Relaxed structures: SrCa5S6

Films of SrCa5S6 with (010) faces were cut to different thicknesses. Each has the bulk's composition, and bare surfaces. Indices refer to the conventional cell of the ordered crystal (C2/m). On the cubic axes of the simpler crystal in which Ca and Sr aren't told apart, (010) is of the type {110}. The in-plane lattice was held at the bulk's, and all atoms relaxed.

SrCa5S6 (C2/m), relaxed in r2SCAN+D3(BJ)-ATM:
{"group": "C2/m", "cell": {"a": 7.018, "b": 12.155, "c": 7.016, "beta": 109.49}, "sites": [["Ca", "2d", 0, 0.5, 0.5], ["Ca", "4g", 0, 0.3331, 0], ["Ca", "4h", 0, 0.1661, 0.5], ["S", "4i", 0.2439, 0.5, 0.2552], ["S", "8j", 0.2445, 0.3294, 0.7459], ["Sr", "2a", 0, 0, 0]]}

The (010) surface of SrCa5S6 (C2/m), 6.0 Å film, relaxed in HSE06:
12
Lattice="7.0508 0.0001 0 -2.3527 6.6488 0 0 0 17.1218" pbc="T T F"
S 4.666 1.615 6.501
S 0.032 5.034 6.501
Ca 0 0 6.675
Ca 2.349 3.324 6.675
Ca 3.525 0 8.561
S 1.216 1.633 8.561
Sr -1.176 3.324 8.561
S 3.482 5.016 8.561
Ca 0 0 10.446
Ca 2.349 3.324 10.446
S 4.666 1.615 10.621
S 0.032 5.034 10.621

The (010) surface of SrCa5S6 (C2/m), 6.0 Å film, relaxed in PBEsol:
12
Lattice="6.9706 -0.0001 0 -2.3261 6.5739 0 0 0 17.1218" pbc="T T F"
S 4.611 1.593 6.519
S 0.033 4.98 6.519
Ca 0 0 6.688
Ca 2.322 3.287 6.688
Ca 3.485 0 8.561
S 1.204 1.613 8.561
Sr -1.163 3.287 8.561
S 3.44 4.961 8.561
Ca 0 0 10.434
Ca 2.322 3.287 10.434
S 4.611 1.593 10.603
S 0.033 4.98 10.603

The (010) surface of SrCa5S6 (C2/m), 6.0 Å film, relaxed in r2SCAN:
12
Lattice="7.0493 0 0 -2.3523 6.6473 0 0 0 17.1218" pbc="T T F"
S 4.664 1.613 6.501
S 0.033 5.035 6.501
Ca 0 0 6.671
Ca 2.349 3.324 6.671
Ca 3.525 0 8.561
S 1.218 1.631 8.561
Sr -1.176 3.324 8.561
S 3.479 5.016 8.561
Ca 0 0 10.45
Ca 2.349 3.324 10.45
S 4.664 1.613 10.621
S 0.033 5.035 10.621

The (010) surface of SrCa5S6 (C2/m), 6.0 Å film, relaxed in r2SCAN+D3(BJ)-ATM:
12
Lattice="7.0157 -0.0001 0 -2.3412 6.6159 0 0 0 17.1218" pbc="T T F"
S 4.642 1.605 6.499
S 0.033 5.011 6.499
Ca 0 0 6.669
Ca 2.337 3.308 6.669
Ca 3.508 0 8.561
S 1.213 1.623 8.561
Sr -1.171 3.308 8.561
S 3.462 4.993 8.561
Ca 0 0 10.452
Ca 2.337 3.308 10.453
S 4.642 1.605 10.622
S 0.033 5.011 10.622

The (010) surface of SrCa5S6 (C2/m), 12.1 Å film, relaxed in HSE06:
24
Lattice="7.0508 0.0001 0 -2.3527 6.6488 0 0 0 23.1614" pbc="T T F"
S 4.667 1.616 6.458
S 0.032 5.033 6.458
Ca 0 0 6.687
Ca 2.349 3.324 6.687
Ca 3.525 0 8.401
Sr -1.176 3.324 8.43
S 1.221 1.629 8.511
S 3.477 5.02 8.511
Ca 0 0 10.629
S 4.689 1.633 10.607
Ca 2.349 3.324 10.62
S 0.01 5.016 10.607
Ca 3.525 0 12.542
Ca -1.176 3.324 12.533
S 1.186 1.692 12.554
S 3.512 4.957 12.554
Sr 0 0 14.731
S 4.654 1.696 14.651
S 0.044 4.953 14.651
Ca 2.349 3.324 14.76
Ca 3.525 0 16.475
Ca -1.176 3.324 16.475
S 1.208 1.708 16.703
S 3.49 4.941 16.703

The (010) surface of SrCa5S6 (C2/m), 12.1 Å film, relaxed in PBEsol:
24
Lattice="6.9706 -0.0001 0 -2.3261 6.5739 0 0 0 23.1614" pbc="T T F"
S 4.61 1.594 6.514
S 0.034 4.98 6.514
Ca 0 0 6.732
Ca 2.322 3.287 6.732
Ca 3.485 0 8.452
S 1.207 1.609 8.549
Sr -1.163 3.287 8.472
S 3.437 4.965 8.549
Ca 0 0 10.636
S 4.634 1.613 10.619
Ca 2.322 3.287 10.623
S 0.011 4.961 10.619
Ca 3.485 0 12.539
S 1.174 1.674 12.542
Ca -1.163 3.287 12.526
S 3.47 4.9 12.542
S 4.6 1.678 14.613
S 0.044 4.896 14.613
Sr 0 0 14.689
Ca 2.322 3.287 14.709
Ca 3.485 0 16.429
Ca -1.163 3.287 16.429
S 1.197 1.693 16.647
S 3.447 4.881 16.647

The (010) surface of SrCa5S6 (C2/m), 12.1 Å film, relaxed in r2SCAN:
24
Lattice="7.0493 0 0 -2.3523 6.6473 0 0 0 23.1614" pbc="T T F"
S 4.664 1.614 6.46
S 0.033 5.034 6.46
Ca 0 0 6.682
Ca 2.349 3.324 6.682
Ca 3.525 0 8.408
Sr -1.176 3.324 8.435
S 1.222 1.627 8.512
S 3.475 5.02 8.512
Ca 0 0 10.626
S 4.687 1.631 10.61
Ca 2.349 3.324 10.616
S 0.01 5.016 10.61
Ca 3.525 0 12.545
Ca -1.176 3.324 12.535
S 1.186 1.693 12.552
S 3.511 4.955 12.552
S 4.651 1.697 14.649
S 0.046 4.951 14.649
Sr 0 0 14.727
Ca 2.349 3.324 14.754
Ca 3.525 0 16.479
Ca -1.176 3.324 16.479
S 1.209 1.71 16.701
S 3.488 4.937 16.701

The (010) surface of SrCa5S6 (C2/m), 12.1 Å film, relaxed in r2SCAN+D3(BJ)-ATM:
24
Lattice="7.0157 -0.0001 0 -2.3412 6.6159 0 0 0 23.1614" pbc="T T F"
S 4.641 1.605 6.473
S 0.034 5.01 6.473
Ca 0 0 6.694
Ca 2.337 3.308 6.694
Ca 3.508 0 8.427
Sr -1.171 3.308 8.45
S 1.216 1.619 8.529
S 3.458 4.997 8.529
Ca 0 0 10.629
S 4.664 1.623 10.612
Ca 2.337 3.308 10.617
S 0.011 4.993 10.612
Ca 3.508 0 12.544
S 1.181 1.685 12.549
Ca -1.171 3.308 12.532
S 3.493 4.931 12.549
S 4.629 1.689 14.632
S 0.046 4.927 14.632
Sr 0 0 14.712
Ca 2.337 3.308 14.734
Ca 3.508 0 16.467
Ca -1.171 3.308 16.467
S 1.204 1.703 16.689
S 3.47 4.913 16.689

The (010) surface of SrCa5S6 (C2/m), 18.1 Å film, relaxed in HSE06:
36
Lattice="7.0508 0.0001 0 -2.3527 6.6488 0 0 0 29.201" pbc="T T F"
S 4.666 1.617 6.426
S 0.032 5.032 6.426
Ca 0 0 6.648
Ca 2.349 3.324 6.647
Ca 3.525 0 8.378
Sr -1.176 3.324 8.405
S 1.22 1.629 8.474
S 3.478 5.02 8.474
Ca 0 0 10.572
S 4.689 1.63 10.574
Ca 2.349 3.324 10.563
S 0.009 5.019 10.574
S 1.189 1.695 12.517
Ca -1.176 3.324 12.545
S 3.509 4.954 12.517
Ca 3.525 0 12.551
Sr 0 0 14.6
S 4.648 1.702 14.6
Ca 2.349 3.324 14.6
S 0.05 4.947 14.6
Ca 3.525 0 16.65
S 1.189 1.695 16.684
Ca -1.176 3.324 16.656
S 3.509 4.954 16.684
Ca 0 0 18.629
S 4.689 1.63 18.627
Ca 2.349 3.324 18.638
S 0.009 5.019 18.627
S 1.22 1.629 20.727
S 3.478 5.02 20.727
Ca 3.525 0 20.823
Sr -1.176 3.324 20.796
Ca 0 0 22.553
Ca 2.349 3.324 22.553
S 4.666 1.617 22.775
S 0.032 5.032 22.775

The (010) surface of SrCa5S6 (C2/m), 18.1 Å film, relaxed in PBEsol:
36
Lattice="6.9706 -0.0001 0 -2.3261 6.5739 0 0 0 29.201" pbc="T T F"
S 4.61 1.594 6.516
S 0.035 4.98 6.516
Ca 0 0 6.727
Ca 2.322 3.287 6.727
Ca 3.485 0 8.462
S 1.207 1.609 8.546
Sr -1.163 3.287 8.48
S 3.438 4.965 8.546
Ca 0 0 10.614
S 4.634 1.61 10.621
Ca 2.322 3.287 10.602
S 0.011 4.964 10.621
S 1.178 1.678 12.539
S 3.467 4.896 12.539
Ca 3.485 0 12.58
Ca -1.163 3.287 12.569
Sr 0 0 14.6
S 4.596 1.684 14.6
Ca 2.322 3.287 14.6
S 0.049 4.889 14.6
Ca 3.485 0 16.621
Ca -1.163 3.287 16.632
S 1.178 1.678 16.662
S 3.467 4.896 16.662
Ca 0 0 18.587
S 4.634 1.61 18.58
Ca 2.322 3.287 18.599
S 0.011 4.964 18.58
Ca 3.485 0 20.739
S 1.207 1.609 20.655
Sr -1.163 3.287 20.721
S 3.438 4.965 20.655
Ca 0 0 22.474
Ca 2.322 3.287 22.474
S 4.61 1.594 22.685
S 0.035 4.98 22.685

The (010) surface of SrCa5S6 (C2/m), 18.1 Å film, relaxed in r2SCAN:
36
Lattice="7.0493 0 0 -2.3523 6.6473 0 0 0 29.201" pbc="T T F"
S 4.664 1.614 6.428
S 0.033 5.034 6.428
Ca 0 0 6.643
Ca 2.349 3.324 6.643
Ca 3.525 0 8.384
Sr -1.176 3.324 8.409
S 1.221 1.627 8.476
S 3.476 5.02 8.476
Ca 0 0 10.57
S 4.687 1.629 10.576
Ca 2.349 3.324 10.56
S 0.01 5.019 10.576
S 1.19 1.696 12.515
Ca -1.176 3.324 12.546
S 3.507 4.951 12.515
Ca 3.525 0 12.553
Sr 0 0 14.6
S 4.646 1.703 14.6
Ca 2.349 3.324 14.6
S 0.051 4.944 14.6
Ca 3.525 0 16.648
S 1.19 1.696 16.686
Ca -1.176 3.324 16.655
S 3.507 4.951 16.686
Ca 0 0 18.631
S 4.687 1.629 18.625
Ca 2.349 3.324 18.641
S 0.01 5.019 18.625
S 1.221 1.627 20.725
S 3.476 5.02 20.725
Ca 3.525 0 20.817
Sr -1.176 3.324 20.792
Ca 0 0 22.558
Ca 2.349 3.324 22.558
S 4.664 1.614 22.773
S 0.033 5.034 22.773

The (010) surface of SrCa5S6 (C2/m), 18.1 Å film, relaxed in r2SCAN+D3(BJ)-ATM:
36
Lattice="7.0157 -0.0001 0 -2.3412 6.6159 0 0 0 29.201" pbc="T T F"
S 4.641 1.605 6.455
S 0.034 5.01 6.455
Ca 0 0 6.669
Ca 2.337 3.308 6.669
Ca 3.508 0 8.418
Sr -1.171 3.308 8.439
S 1.216 1.619 8.507
S 3.459 4.997 8.507
Ca 0 0 10.588
S 4.664 1.62 10.594
Ca 2.337 3.308 10.576
S 0.011 4.995 10.594
S 1.185 1.689 12.526
S 3.49 4.927 12.526
Ca 3.508 0 12.566
Ca -1.171 3.308 12.556
Sr 0 0 14.6
S 4.624 1.695 14.6
Ca 2.337 3.308 14.6
S 0.05 4.921 14.6
Ca 3.508 0 16.635
Ca -1.171 3.308 16.645
S 1.185 1.689 16.675
S 3.49 4.927 16.675
Ca 0 0 18.613
S 4.664 1.62 18.607
Ca 2.337 3.308 18.625
S 0.011 4.995 18.607
S 1.216 1.619 20.694
S 3.459 4.997 20.694
Ca 3.508 0 20.783
Sr -1.171 3.308 20.762
Ca 0 0 22.532
Ca 2.337 3.308 22.532
S 4.641 1.605 22.746
S 0.034 5.01 22.746
